Trigonal Hg3Ni3B4O12 from first principles

The starting structure is that of Cd3Zn3B4O12 (R3), with Zn replaced by Ni, and Cd replaced by Hg.

VASP relaxed the atoms and the lattice in PBE+U, with PBE PAW potentials (B, O, Ni_pv, Hg), a 520 eV cutoff, Gaussian smearing of 0.05 eV, U = 6.2 eV on Ni d and 4×4×4 k-points along the computed cell's own vectors. r2SCAN was run once at that geometry, with no U, from the same starting spins. The spins are collinear and spin–orbit coupling is left out, so no moment has an orbital part. An atom's moment is the part within a sphere round it, so the atoms' moments needn't add up to the cell's. In a test, such moments on V to Ni lay typically 0.2 to 0.4 μB from measured ordered moments. In a test, a search of spin orders like the one below ended with antiparallel spins for three in four known antiferromagnets, and with parallel ones for seven in eight ferromagnets.

Computing times, on virtual CPUs of a shared server
Method | k-points | Work | Runs | Total CPU time
PBE+U (VASP) | 4×4×4 | 1 cell of 22 atoms, relaxed | 6 | 8.5 h
r2SCAN (VASP) | 4×4×4 | 1 cell of 22 atoms, fixed geometry | 1 | 2.4 h
A total includes any relaxation, mostly from another method's geometry, and further runs for band edges, spin states, other properties or references, whose cells and meshes can differ.

The PBE+U formation energy is against the pure elements, each relaxed by the same method but with no U on Ni. It includes the fitted corrections of Wang et al. (2021) that the Materials Project uses: −0.687 eV for each O and −2.541 eV for each Ni. In a test on known compounds, such values lay typically 0.05 eV per atom from measured enthalpies, and over 0.18 in one case of ten. It doesn't show whether the crystal is stable against other compounds.

The crystal is trigonal (R3). Its 22-atom cell in extended XYZ format, in Å:
22
Lattice="4.2619 2.4606 4.376 -4.2619 2.4606 4.376 0 -4.9212 4.376" pbc="T T T"
B 0 0 11.71
B 0 0 5.433
B 0 0 8.34
B 0 0 1.992
O 3.018 -1.842 7.359
O 0.086 3.535 7.359
O -3.104 -1.693 7.359
O 0.347 -1.346 5.415
O 0.992 0.974 5.415
O -1.339 0.373 5.415
O 1.056 0.89 8.348
O -1.298 0.469 8.348
O 0.243 -1.359 8.348
O 1.236 0.637 2.007
O -1.17 0.752 2.007
O -0.066 -1.389 2.007
Ni 1.173 -2.387 6.931
Ni 1.48 2.209 6.931
Ni -2.653 0.178 6.931
Hg -1.297 -2.618 4.553
Hg 2.915 0.186 4.553
Hg -1.619 2.432 4.553

Spin moments in μB, in the same order of atoms:
PBE+U: 0.00 0.00 0.00 0.00 0.03 0.03 −0.03 0.03 0.03 −0.02 0.02 −0.02 0.02 0.02 0.02 −0.01 1.81 1.81 −1.81 0.00 0.00 0.00
r2SCAN: 0.00 0.00 0.00 0.00 0.06 0.05 −0.05 0.05 0.05 −0.04 0.04 −0.04 0.04 0.03 0.04 −0.02 1.70 1.70 −1.70 0.00 0.00 0.00

Net spin moment of the 22-atom cell: PBE+U gives 2.00 μB, r2SCAN gives 2.00 μB
Formation energy: PBE+U gives −1.726 eV/atom
Volume: PBE+U gives 12.52 Å³ per atom

In PBE+U the state given has antiparallel spins that don't cancel, and a gap at the computed k-points. Its spins started with sizes of 3 μB on Ni. The crystal was first relaxed from a start with parallel spins, and one other pattern of signs was then tried at that geometry. That lay 2 meV per atom of Ni below the first state, so it was relaxed in its turn and is the one given. The first had parallel spins, with a net moment of 6.00 μB for this cell. So small a difference leaves the true order open. The relaxation kept the symmetry of the atoms and their starting spins. Any distortions of under 0.02 Å were then averaged out.